Relaxed structures: Ru2Cu2Zn3Cd

Biaxial strain was applied to Ru2Cu2Zn3Cd in the (001) plane. Positive strain is tensile. Indices refer to the conventional cell of the ordered crystal (Fmmm). On the tetragonal axes of the simpler crystal in which Cd and Zn aren't told apart, (001) is of the type {100}. The atoms and the rest of the lattice relaxed, so that the only stress is the imposed one.

Ru2Cu2Zn3Cd (Fmmm), relaxed in r2SCAN (our DFT code):
{"group": "Fmmm", "cell": {"a": 6.778, "b": 7.903, "c": 8.193}, "sites": [["Cd", "4b", 0, 0, 0.5], ["Cu", "8e", 0.25, 0.25, 0], ["Ru", "8d", 0.25, 0, 0.25], ["Zn", "4a", 0, 0, 0], ["Zn", "8c", 0, 0.25, 0.25]]}

Ru2Cu2Zn3Cd (Fmmm), relaxed in PBEsol (our DFT code):
{"group": "Fmmm", "cell": {"a": 6.781, "b": 7.851, "c": 8.124}, "sites": [["Cd", "4b", 0, 0, 0.5], ["Cu", "8e", 0.25, 0.25, 0], ["Ru", "8d", 0.25, 0, 0.25], ["Zn", "4a", 0, 0, 0], ["Zn", "8c", 0, 0.25, 0.25]]}

Ru2Cu2Zn3Cd (Fmmm), relaxed in vdW-DF3-opt1 (Quantum ESPRESSO):
{"group": "Fmmm", "cell": {"a": 6.819, "b": 7.847, "c": 8.141}, "sites": [["Cd", "4a", 0, 0, 0], ["Cu", "8e", 0.25, 0.25, 0], ["Ru", "8d", 0.25, 0, 0.25], ["Zn", "4b", 0, 0, 0.5], ["Zn", "8c", 0, 0.25, 0.25]]}

Ru2Cu2Zn3Cd (Fmmm), relaxed in r2SCAN+SOC (our DFT code):
{"group": "Fmmm", "cell": {"a": 6.78, "b": 7.902, "c": 8.191}, "sites": [["Cd", "4b", 0, 0, 0.5], ["Cu", "8e", 0.25, 0.25, 0], ["Ru", "8d", 0.25, 0, 0.25], ["Zn", "4a", 0, 0, 0], ["Zn", "8c", 0, 0.25, 0.25]]}

Ru2Cu2Zn3Cd (Fmmm), relaxed in HSE06 (our DFT code):
{"group": "Fmmm", "cell": {"a": 6.743, "b": 7.996, "c": 8.27}, "sites": [["Cd", "4b", 0, 0, 0.5], ["Cu", "8e", 0.25, 0.25, 0], ["Ru", "8d", 0.25, 0, 0.25], ["Zn", "4a", 0, 0, 0], ["Zn", "8c", 0, 0.25, 0.25]]}

Ru2Cu2Zn3Cd (Fmmm), relaxed in AM05 (SIESTA):
{"group": "Fmmm", "cell": {"a": 6.689, "b": 7.877, "c": 8.126}, "sites": [["Cd", "4a", 0, 0, 0], ["Cu", "8e", 0.25, 0.25, 0], ["Ru", "8d", 0.25, 0, 0.25], ["Zn", "4b", 0, 0, 0.5], ["Zn", "8c", 0, 0.25, 0.25]]}

Ru2Cu2Zn3Cd (Fmmm), -1% biaxial strain in the (001) plane, relaxed in r2SCAN (our DFT code):
{"group": "Fmmm", "cell": {"a": 6.711, "b": 7.824, "c": 8.264}, "sites": [["Cd", "4b", 0, 0, 0.5], ["Cu", "8e", 0.25, 0.25, 0], ["Ru", "8d", 0.25, 0, 0.25], ["Zn", "4a", 0, 0, 0], ["Zn", "8c", 0, 0.25, 0.25]]}

Ru2Cu2Zn3Cd (Fmmm), -1% biaxial strain in the (001) plane, relaxed in PBEsol (our DFT code):
{"group": "Fmmm", "cell": {"a": 6.713, "b": 7.772, "c": 8.197}, "sites": [["Cd", "4a", 0, 0, 0], ["Cu", "8e", 0.25, 0.25, 0], ["Ru", "8d", 0.25, 0, 0.25], ["Zn", "4b", 0, 0, 0.5], ["Zn", "8c", 0, 0.25, 0.25]]}

Ru2Cu2Zn3Cd (Fmmm), -1% biaxial strain in the (001) plane, relaxed in r2SCAN+SOC (our DFT code):
{"group": "Fmmm", "cell": {"a": 6.713, "b": 7.823, "c": 8.262}, "sites": [["Cd", "4b", 0, 0, 0.5], ["Cu", "8e", 0.25, 0.25, 0], ["Ru", "8d", 0.25, 0, 0.25], ["Zn", "4a", 0, 0, 0], ["Zn", "8c", 0, 0.25, 0.25]]}

Ru2Cu2Zn3Cd (Fmmm), -1% biaxial strain in the (001) plane, relaxed in AM05 (SIESTA):
{"group": "Fmmm", "cell": {"a": 6.621, "b": 7.799, "c": 8.196}, "sites": [["Cd", "4a", 0, 0, 0], ["Cu", "8e", 0.25, 0.25, 0], ["Ru", "8d", 0.25, 0, 0.25], ["Zn", "4b", 0, 0, 0.5], ["Zn", "8c", 0, 0.25, 0.25]]}

Ru2Cu2Zn3Cd (Fmmm), +1% biaxial strain in the (001) plane, relaxed in r2SCAN (our DFT code):
{"group": "Fmmm", "cell": {"a": 6.846, "b": 7.982, "c": 8.12}, "sites": [["Cd", "4b", 0, 0, 0.5], ["Cu", "8e", 0.25, 0.25, 0], ["Ru", "8d", 0.25, 0, 0.25], ["Zn", "4a", 0, 0, 0], ["Zn", "8c", 0, 0.25, 0.25]]}

Ru2Cu2Zn3Cd (Fmmm), +1% biaxial strain in the (001) plane, relaxed in PBEsol (our DFT code):
{"group": "Fmmm", "cell": {"a": 6.848, "b": 7.929, "c": 8.049}, "sites": [["Cd", "4b", 0, 0, 0.5], ["Cu", "8e", 0.25, 0.25, 0], ["Ru", "8d", 0.25, 0, 0.25], ["Zn", "4a", 0, 0, 0], ["Zn", "8c", 0, 0.25, 0.25]]}

Ru2Cu2Zn3Cd (Fmmm), +1% biaxial strain in the (001) plane, relaxed in r2SCAN+SOC (our DFT code):
{"group": "Fmmm", "cell": {"a": 6.849, "b": 7.981, "c": 8.118}, "sites": [["Cd", "4b", 0, 0, 0.5], ["Cu", "8e", 0.25, 0.25, 0], ["Ru", "8d", 0.25, 0, 0.25], ["Zn", "4a", 0, 0, 0], ["Zn", "8c", 0, 0.25, 0.25]]}

Ru2Cu2Zn3Cd (Fmmm), +1% biaxial strain in the (001) plane, relaxed in AM05 (SIESTA):
{"group": "Fmmm", "cell": {"a": 6.755, "b": 7.957, "c": 8.057}, "sites": [["Cd", "4a", 0, 0, 0], ["Cu", "8e", 0.25, 0.25, 0], ["Ru", "8d", 0.25, 0, 0.25], ["Zn", "4b", 0, 0, 0.5], ["Zn", "8c", 0, 0.25, 0.25]]}

Ru2Cu2Zn3Cd (Fmmm), +2% biaxial strain in the (001) plane, relaxed in r2SCAN (our DFT code):
{"group": "Fmmm", "cell": {"a": 6.914, "b": 8.043, "c": 8.061}, "sites": [["Cd", "4a", 0, 0, 0], ["Cu", "8d", 0.25, 0, 0.25], ["Ru", "8e", 0.25, 0.25, 0], ["Zn", "4b", 0, 0, 0.5], ["Zn", "8c", 0, 0.25, 0.25]]}

Ru2Cu2Zn3Cd (Fmmm), +2% biaxial strain in the (001) plane, relaxed in PBEsol (our DFT code):
{"group": "Fmmm", "cell": {"a": 6.916, "b": 7.972, "c": 8.008}, "sites": [["Cd", "4b", 0, 0, 0.5], ["Cu", "8d", 0.25, 0, 0.25], ["Ru", "8e", 0.25, 0.25, 0], ["Zn", "4a", 0, 0, 0], ["Zn", "8c", 0, 0.25, 0.25]]}

Ru2Cu2Zn3Cd (Fmmm), +2% biaxial strain in the (001) plane, relaxed in vdW-DF3-opt1 (Quantum ESPRESSO):
{"group": "Fmmm", "cell": {"a": 6.955, "b": 7.984, "c": 8.004}, "sites": [["Cd", "4a", 0, 0, 0], ["Cu", "8d", 0.25, 0, 0.25], ["Ru", "8e", 0.25, 0.25, 0], ["Zn", "4b", 0, 0, 0.5], ["Zn", "8c", 0, 0.25, 0.25]]}

Ru2Cu2Zn3Cd (Fmmm), +2% biaxial strain in the (001) plane, relaxed in r2SCAN+SOC (our DFT code):
{"group": "Fmmm", "cell": {"a": 6.917, "b": 8.041, "c": 8.06}, "sites": [["Cd", "4b", 0, 0, 0.5], ["Cu", "8d", 0.25, 0, 0.25], ["Ru", "8e", 0.25, 0.25, 0], ["Zn", "4a", 0, 0, 0], ["Zn", "8c", 0, 0.25, 0.25]]}

Ru2Cu2Zn3Cd (Fmmm), +2% biaxial strain in the (001) plane, relaxed in HSE06 (our DFT code):
{"group": "Fmmm", "cell": {"a": 6.877, "b": 8.132, "c": 8.156}, "sites": [["Cd", "4a", 0, 0, 0], ["Cu", "8d", 0.25, 0, 0.25], ["Ru", "8e", 0.25, 0.25, 0], ["Zn", "4b", 0, 0, 0.5], ["Zn", "8c", 0, 0.25, 0.25]]}

Ru2Cu2Zn3Cd (Fmmm), +2% biaxial strain in the (001) plane, relaxed in AM05 (SIESTA):
{"group": "Fmmm", "cell": {"a": 6.822, "b": 7.986, "c": 8.036}, "sites": [["Cd", "4a", 0, 0, 0], ["Cu", "8d", 0.25, 0, 0.25], ["Ru", "8e", 0.25, 0.25, 0], ["Zn", "4b", 0, 0, 0.5], ["Zn", "8c", 0, 0.25, 0.25]]}

Ru2Cu2Zn3Cd (Fmmm), +2% biaxial strain in the (001) plane, other dimensions held, relaxed in r2SCAN (our DFT code):
{"group": "Fmmm", "cell": {"a": 6.914, "b": 8.061, "c": 8.193}, "sites": [["Cd", "4b", 0, 0, 0.5], ["Cu", "8e", 0.25, 0.25, 0], ["Ru", "8d", 0.25, 0, 0.25], ["Zn", "4a", 0, 0, 0], ["Zn", "8c", 0, 0.25, 0.25]]}

Ru2Cu2Zn3Cd (Fmmm), +2% biaxial strain in the (001) plane, other dimensions held, relaxed in PBEsol (our DFT code):
{"group": "Fmmm", "cell": {"a": 6.916, "b": 8.008, "c": 8.124}, "sites": [["Cd", "4a", 0, 0, 0], ["Cu", "8e", 0.25, 0.25, 0], ["Ru", "8d", 0.25, 0, 0.25], ["Zn", "4b", 0, 0, 0.5], ["Zn", "8c", 0, 0.25, 0.25]]}

Ru2Cu2Zn3Cd (Fmmm), +2% biaxial strain in the (001) plane, other dimensions held, relaxed in r2SCAN+SOC (our DFT code):
{"group": "Fmmm", "cell": {"a": 6.917, "b": 8.06, "c": 8.191}, "sites": [["Cd", "4a", 0, 0, 0], ["Cu", "8e", 0.25, 0.25, 0], ["Ru", "8d", 0.25, 0, 0.25], ["Zn", "4b", 0, 0, 0.5], ["Zn", "8c", 0, 0.25, 0.25]]}

Ru2Cu2Zn3Cd (Fmmm), +2% biaxial strain in the (001) plane, other dimensions held, relaxed in AM05 (SIESTA):
{"group": "Fmmm", "cell": {"a": 6.822, "b": 8.036, "c": 8.127}, "sites": [["Cd", "4b", 0, 0, 0.5], ["Cu", "8e", 0.25, 0.25, 0], ["Ru", "8d", 0.25, 0, 0.25], ["Zn", "4a", 0, 0, 0], ["Zn", "8c", 0, 0.25, 0.25]]}
